Relaxed structures: CuInW2O8

In CuInW2O8, one O atom in 16 (site 3 of 4) was replaced by N or S. All runs used one cell of 24 atoms, in which the atoms and the lattice relaxed.

CuInW2O8 (P2), relaxed in r2SCAN:
{"group": "P2", "cell": {"a": 4.81, "b": 5.811, "c": 4.986, "beta": 91.03}, "sites": [["Cu", "1b", 0, 0.7012, 0.5], ["In", "1a", 0, 0.3336, 0], ["O", "2e", 0.2453, 0.6255, 0.8505], ["O", "2e", 0.2523, 0.3654, 0.3534], ["O", "2e", 0.2823, 0.1034, 0.8128], ["O", "2e", 0.2952, 0.8956, 0.309], ["W", "1c", 0.5, 0.8167, 0], ["W", "1d", 0.5, 0.1686, 0.5]]}

CuInW2O8 (P2), relaxed in r2SCAN+D3(BJ)-ATM:
{"group": "P2", "cell": {"a": 4.797, "b": 5.793, "c": 4.98, "beta": 91.03}, "sites": [["Cu", "1d", 0.5, 0.6989, 0.5], ["In", "1c", 0.5, 0.3337, 0], ["O", "2e", 0.206, 0.8957, 0.6907], ["O", "2e", 0.218, 0.1033, 0.1869], ["O", "2e", 0.2482, 0.3668, 0.6463], ["O", "2e", 0.2549, 0.6251, 0.1504], ["W", "1a", 0, 0.8169, 0], ["W", "1b", 0, 0.1688, 0.5]]}

N substituting for O (site 3 of 4) in CuInW2O8 (P2), 1 in 16, spin-polarized, relaxed in r2SCAN:
24
Lattice="-4.6934 0.0261 -4.9625 4.8591 0.0832 -5.022 4.7424 -5.7969 0.0328" pbc="T T T"
O 1.382 -2.062 -9.189
O 3.692 -3.547 -8.191
W 4.821 -4.764 -7.492
Cu 2.517 -1.693 -7.47
O 6.019 -3.662 -6.722
O 1.276 -3.62 -6.674
O 1.081 -0.575 -6.537
O 3.776 -5.164 -5.936
O 3.662 -2.068 -5.784
O -1.154 -2.111 -5.652
W 4.924 -0.976 -5.079
In 7.22 -3.826 -4.991
W 0.089 -0.98 -4.974
In 2.46 -3.814 -4.944
O 1.263 -2.096 -4.201
O 5.802 -5.114 -4.085
O 1.076 -5.185 -4.017
O 3.851 -0.508 -3.519
O -0.939 -0.522 -3.438
N 3.566 -3.465 -3.142
W 4.701 -4.67 -2.517
Cu 2.499 -1.877 -2.47
O 1.102 -0.697 -1.544
O 3.762 -5.199 -0.91

N substituting for O (site 3 of 4) in CuInW2O8 (P2), 1 in 16, spin-polarized, relaxed in PBEsol:
24
Lattice="-4.677 0.0109 -4.9534 4.8413 0.0916 -5.0117 4.711 -5.7765 0.0291" pbc="T T T"
O 1.379 -2.054 -9.161
O 3.66 -3.529 -8.166
W 4.801 -4.761 -7.484
Cu 2.501 -1.717 -7.454
O 1.268 -3.617 -6.663
O 5.99 -3.645 -6.711
O 1.085 -0.579 -6.542
O 3.751 -5.159 -5.921
O 3.639 -2.058 -5.783
O -1.164 -2.11 -5.653
W 4.897 -0.958 -5.072
In 7.185 -3.797 -4.98
W 0.076 -0.968 -4.97
In 2.45 -3.797 -4.927
O 1.259 -2.084 -4.191
O 5.766 -5.097 -4.086
O 1.059 -5.18 -4.024
O 3.827 -0.501 -3.51
O -0.946 -0.525 -3.423
N 3.536 -3.445 -3.125
W 4.683 -4.666 -2.511
Cu 2.488 -1.879 -2.47
O 1.095 -0.693 -1.559
O 3.738 -5.186 -0.903

N substituting for O (site 3 of 4) in CuInW2O8 (P2), 1 in 16, spin-polarized, relaxed in r2SCAN+D3(BJ)-ATM:
24
Lattice="-4.6825 0.0264 -4.9563 4.8474 0.0801 -5.0154 4.7332 -5.7823 0.0315" pbc="T T T"
O 1.381 -2.06 -9.175
O 3.685 -3.535 -8.181
W 4.812 -4.754 -7.483
Cu 2.51 -1.7 -7.461
O 1.277 -3.606 -6.668
O 6.008 -3.648 -6.714
O 1.083 -0.574 -6.53
O 3.767 -5.154 -5.928
O 3.652 -2.069 -5.779
O -1.153 -2.109 -5.65
W 4.912 -0.976 -5.072
In 7.205 -3.817 -4.986
W 0.088 -0.978 -4.968
In 2.456 -3.803 -4.939
O 1.26 -2.095 -4.192
O 5.792 -5.104 -4.082
O 1.077 -5.172 -4.014
O 3.837 -0.508 -3.514
O -0.941 -0.523 -3.433
N 3.56 -3.454 -3.139
W 4.693 -4.66 -2.515
Cu 2.49 -1.875 -2.467
O 1.103 -0.695 -1.545
O 3.754 -5.188 -0.908

S substituting for O (site 3 of 4) in CuInW2O8 (P2), 1 in 16, relaxed in r2SCAN:
24
Lattice="-4.9497 -0.0561 -5.1494 4.8922 0.142 -4.9902 4.8016 -5.8791 0.1271" pbc="T T T"
O 3.591 -3.703 -8.245
W 4.771 -4.83 -7.501
Cu 2.547 -1.325 -7.449
O 1.178 -3.874 -6.826
O 0.864 -0.654 -6.713
O 5.908 -3.796 -6.616
O 3.667 -5.303 -5.949
O 3.589 -2.022 -5.776
O -1.345 -2.199 -5.649
In 2.278 -3.955 -5.059
W -0.084 -1.059 -5.114
W 4.787 -0.959 -4.988
In 7.294 -3.777 -4.903
O 1.102 -2.194 -4.44
O 6.037 -2.079 -4.348
O 0.922 -5.355 -4.052
O 5.903 -5.243 -4.049
O -0.966 -0.549 -3.498
O 3.854 -0.46 -3.458
S 3.513 -3.412 -3.06
W 4.987 -4.992 -2.401
Cu 2.505 -1.589 -2.377
O 0.995 -0.651 -1.586
O 3.824 -5.285 -0.784

S substituting for O (site 3 of 4) in CuInW2O8 (P2), 1 in 16, relaxed in PBEsol:
24
Lattice="-4.9018 -0.0192 -5.1278 4.8675 0.1241 -4.9918 4.7988 -5.8855 0.1269" pbc="T T T"
O 3.613 -3.672 -8.225
W 4.781 -4.827 -7.49
Cu 2.546 -1.407 -7.454
O 1.218 -3.849 -6.837
O 0.899 -0.64 -6.712
O 5.939 -3.79 -6.617
O 3.693 -5.289 -5.938
O 3.575 -2.021 -5.782
O -1.331 -2.154 -5.65
In 2.296 -3.933 -5.063
W -0.044 -1.019 -5.106
W 4.784 -0.962 -4.975
In 7.269 -3.792 -4.886
O 1.113 -2.184 -4.423
O 6.025 -2.086 -4.307
O 0.95 -5.339 -4.051
O 5.876 -5.268 -4.061
O -0.976 -0.545 -3.477
O 3.822 -0.472 -3.447
S 3.525 -3.393 -3.067
W 4.943 -5.012 -2.393
Cu 2.501 -1.612 -2.334
O 1.003 -0.655 -1.578
O 3.825 -5.284 -0.774

S substituting for O (site 3 of 4) in CuInW2O8 (P2), 1 in 16, relaxed in r2SCAN+D3(BJ)-ATM:
24
Lattice="-4.8921 -0.0051 -5.1224 4.8717 0.1075 -5.0001 4.8142 -5.8745 0.119" pbc="T T T"
O 1.157 -2.084 -9.412
O 3.638 -3.651 -8.229
W 4.806 -4.804 -7.494
Cu 2.509 -1.508 -7.531
O 1.24 -3.821 -6.849
O 0.912 -0.627 -6.702
O 5.948 -3.764 -6.612
O 3.71 -5.275 -5.952
O 3.602 -2.047 -5.784
O -1.306 -2.155 -5.645
In 2.316 -3.926 -5.081
W -0.024 -1.026 -5.104
W 4.796 -0.982 -4.983
In 7.285 -3.805 -4.894
O 1.132 -2.184 -4.422
O 5.906 -5.257 -4.057
O 0.978 -5.294 -4.039
O -0.959 -0.553 -3.482
O 3.831 -0.472 -3.468
S 3.537 -3.395 -3.076
W 4.945 -4.996 -2.398
Cu 2.49 -1.609 -2.362
O 1.006 -0.645 -1.562
O 3.835 -5.273 -0.78
